Crystal record: HfW5Ga2 (P-4m2)

HfW5Ga2 was built from TiCr5Ga2 (P-4m2) by replacing Ti by Hf, then replacing Cr by W.

How was it computed?
r2SCAN: meta-GGA DFT, gave the structure
HSE06: hybrid DFT, relaxed for itself
PBEsol: plane-wave DFT, relaxed for itself

Computing times, on virtual CPUs of a shared Intel Xeon server
Method | k-points | One run
r2SCAN | 7×7×7 | 4.1 min on 1 CPU
PBEsol | 7×7×7 | 81 s on 1 CPU
r2SCAN (second run) | 7×7×7 | 2.6 min on 1 CPU
HSE12s | 6×6×6 | 4.1 min on 8 CPUs
HSE06 | 6×6×6 | 7.8 min on 4 CPUs
One run is the wall time to compute the 8-atom cell from scratch, at fixed geometry with those k-points, plus any analysis of its bands, orbitals and charges, which differs between methods.

HSE06 tends to make a metal's bands too wide and its moments too large, so a GGA is often nearer to measurement. The density of states is a broadened average over interpolated bands, and can be 20% or more from the value at the Fermi level itself.

Where are the atoms?
Tetragonal, P-4m2 (No. 115), with a = 5.034 Å, c = 5.021 Å
Hf 1a (0, 0, 0)
W 1d (0, 0, 1/2), 4k (1/2, 0.250, 0.255)
Ga 2g (0, 1/2, 0.248)

What does the calculation predict?
Formation energy (eV/atom): r2SCAN gives 0.023, HSE06 gives 0.053, PBEsol gives 0.004
Volume per atom (Å³): r2SCAN gives 15.90, HSE06 gives 15.88, PBEsol gives 15.68
Bulk modulus (GPa): HSE06 gives 242, PBEsol gives 242
Density of states at E_F (states/eV per atom): r2SCAN gives 0.37, HSE06 gives 0.25, PBEsol gives 0.43
Shear modulus (GPa): PBEsol gives 118
Debye temperature from elasticity (K): PBEsol gives 357

It has no band gap in r2SCAN, and the states at the Fermi level are mainly W d. It has none in HSE12s or HSE06 either. With 10×10×10 k-points in place of 7×7×7, r2SCAN gives a density of states at E_F of 0.40 states/eV per atom.

What is known of its stability?
At 0 K, r2SCAN finds no imaginary vibration at the zone centre. In r2SCAN it is unstable against its elements.